Relaxed structures: Ga2S3

Films of Ga2S3 with (010) faces were cut to different thicknesses. Each has the bulk's composition, and bare surfaces. The in-plane lattice was held at the bulk's, and all atoms relaxed.

Ga2S3 (Cc), relaxed in LDA (GPAW):
{"group": "Cc", "cell": {"a": 10.954, "b": 6.314, "c": 6.962, "beta": 121.02}, "sites": [["Ga", "4a", 0.2974, 0.431, 0.8808], ["Ga", "4a", 0.4564, 0.0958, 0.3733], ["S", "4a", 0.0086, 0.0816, 0.0167], ["S", "4a", 0.1591, 0.3949, 0.4931], ["S", "4a", 0.3175, 0.0787, 0.9872]]}

The (010) surface of Ga2S3 (Cc), 6.3 Å film, relaxed in LDA (GPAW):
20
Lattice="9.4794 0.0013 0 -0.9662 6.8953 0 0 0 17.4872" pbc="T T F"
S 4.959 6.031 5.417
S 7.36 2.653 6.226
S 0.746 4.524 6.333
Ga 5.945 4.476 6.761
Ga 6.579 0.631 6.949
Ga -0.162 2.877 7.575
Ga -0.169 5.761 7.923
S 4.061 3.982 7.973
S 6.987 6.039 8.089
S 1.222 1.122 8.24
S 5.962 1.122 9.248
S 2.247 6.038 9.398
S 8.801 3.982 9.514
Ga 4.571 5.761 9.564
Ga 4.578 2.878 9.913
Ga 1.839 0.63 10.538
Ga 1.205 4.476 10.726
S 5.485 4.525 11.155
S 2.62 2.652 11.261
S 0.219 6.03 12.07

The (010) surface of Ga2S3 (Cc), 9.5 Å film, relaxed in LDA (GPAW):
30
Lattice="9.4794 0.0013 0 -0.9662 6.8953 0 0 0 20.6439" pbc="T T F"
S 5.098 6.089 5.665
S 0.867 4.621 6.334
S 7.402 2.564 6.462
Ga 5.905 4.398 6.958
Ga 6.659 0.55 7.337
Ga -0.379 6.107 7.286
Ga -0.094 3.004 7.6
S 1.488 1.251 7.671
S 4.021 3.537 7.792
S 7.152 5.854 8.325
S 6.104 1.08 9.601
S 2.291 5.864 9.563
S 8.853 3.503 9.707
Ga 4.646 2.842 9.781
Ga 1.742 0.709 9.975
Ga 1.259 4.157 10.669
S 9.337 0.056 10.937
Ga 4.163 6.29 10.863
S 5.621 4.527 11.043
S 2.774 2.416 11.081
S 7.635 2.406 12.319
S 4.504 0.089 12.852
S 1.005 4.699 12.972
Ga -0.577 6.451 13.044
Ga 6.176 3.998 13.307
Ga 0.105 2.659 13.358
Ga 6.388 0.95 13.686
S 6.919 6.012 14.182
S 1.35 1.173 14.31
S 5.581 2.642 14.979

The (010) surface of Ga2S3 (Cc), 12.6 Å film, relaxed in LDA (GPAW):
40
Lattice="9.4794 0.0013 0 -0.9662 6.8953 0 0 0 23.8005" pbc="T T F"
S 4.808 6.075 5.651
S 0.807 4.474 6.239
S 7.355 2.571 6.41
Ga 5.758 4.413 6.889
Ga 6.557 0.58 7.198
Ga -0.045 2.789 7.462
S 1.452 0.998 7.72
S 3.96 3.392 7.745
Ga -0.307 5.684 7.7
S 6.975 5.887 8.199
S 6.232 1.193 9.543
S -0.466 3.893 9.464
S 2.454 5.881 9.638
Ga 4.723 2.894 9.741
Ga 1.886 0.711 9.982
Ga 1.408 4.128 10.69
Ga 4.348 6.439 10.843
S 9.426 0.236 10.945
S 5.787 4.639 10.888
S 2.904 2.418 11.107
S 7.644 2.418 12.693
S 4.687 0.235 12.856
S 1.047 4.638 12.912
Ga -0.392 6.439 12.958
Ga 6.148 4.129 13.111
Ga 6.626 0.711 13.818
Ga -0.017 2.893 14.059
S 7.194 5.882 14.163
S 1.493 1.193 14.257
S 4.273 3.894 14.337
S 2.236 5.886 15.601
S 6.191 0.999 16.081
S 8.7 3.393 16.056
Ga 4.433 5.684 16.101
Ga 4.695 2.79 16.338
Ga 1.818 0.579 16.603
Ga 1.018 4.413 16.912
S 2.615 2.57 17.39
S 5.547 4.474 17.562
S 0.069 6.075 18.15
